Relaxed structures: W2MoCrN4

One point defect at a time was put into W2MoCrN4: Mo vacancy; Cr-on-Mo antisite; W vacancy (site 1 of 2). The perfect cell has 32 atoms. Its lattice was held, and the atoms relaxed.

A neutral Mo vacancy in W2MoCrN4 (P3m1), 32-atom cell, spin-polarized, relaxed in PBE (VASP) (doubtful):
{"group": "P3m1", "cell": {"a": 5.685, "c": 11.177}, "sites": [["Cr", "1a", 0, 0, 0.9801], ["Cr", "3d", 0.5157, 0.0314, 0.997], ["Mo", "3d", 0.5002, 0.0004, 0.7594], ["N", "1b", "1/3", "2/3", 0.638], ["N", "1b", "1/3", "2/3", 0.8809], ["N", "1c", "2/3", "1/3", 0.1209], ["N", "1c", "2/3", "1/3", 0.366], ["N", "3d", 0.1666, 0.3332, 0.3637], ["N", "3d", 0.1666, 0.3333, 0.1188], ["N", "3d", 0.3343, 0.1671, 0.6308], ["N", "3d", 0.3384, 0.1692, 0.8847], ["W", "1a", 0, 0, 0.241], ["W", "1a", 0, 0, 0.5181], ["W", "3d", 0.0029, 0.5014, 0.503], ["W", "3d", 0.003, 0.5015, 0.2407]]}

A neutral Cr-on-Mo antisite in W2MoCrN4 (P3m1), 32-atom cell, spin-polarized, relaxed in PBE (VASP) (doubtful):
{"group": "P3m1", "cell": {"a": 5.685, "c": 11.177}, "sites": [["Cr", "1a", 0, 0, 0.7608], ["Cr", "1a", 0, 0, 0.9915], ["Cr", "3d", 0.0057, 0.5028, 0.9957], ["Mo", "3d", 0.5001, 0.0002, 0.7606], ["N", "1b", "1/3", "2/3", 0.6354], ["N", "1b", "1/3", "2/3", 0.8829], ["N", "1c", "2/3", "1/3", 0.1175], ["N", "1c", "2/3", "1/3", 0.3646], ["N", "3d", 0.1667, 0.3333, 0.118], ["N", "3d", 0.1667, 0.3335, 0.3639], ["N", "3d", 0.3294, 0.1647, 0.8843], ["N", "3d", 0.3294, 0.1647, 0.6356], ["W", "1a", 0, 0, 0.2395], ["W", "1a", 0, 0, 0.5061], ["W", "3d", 0.0003, 0.5002, 0.2394], ["W", "3d", 0.0006, 0.5003, 0.5029]]}

A neutral W vacancy (site 1 of 2) in W2MoCrN4 (P3m1), 32-atom cell, spin-polarized, relaxed in PBE (VASP) (doubtful):
{"group": "P3m1", "cell": {"a": 5.685, "c": 11.177}, "sites": [["Cr", "1a", 0, 0, 0.016], ["Cr", "3d", 0.028, 0.514, 0.0002], ["Mo", "1a", 0, 0, 0.7593], ["Mo", "3d", 0.5017, 0.0033, 0.7595], ["N", "1b", "1/3", "2/3", 0.6314], ["N", "1b", "1/3", "2/3", 0.8805], ["N", "1c", "2/3", "1/3", 0.1209], ["N", "1c", "2/3", "1/3", 0.3611], ["N", "3d", 0.1671, 0.3343, 0.3687], ["N", "3d", 0.1695, 0.339, 0.1157], ["N", "3d", 0.333, 0.1665, 0.6345], ["N", "3d", 0.3333, 0.1667, 0.883], ["W", "1a", 0, 0, 0.4853], ["W", "3d", 0.0017, 0.5008, 0.2408], ["W", "3d", 0.5013, 0.0025, 0.4998]]}
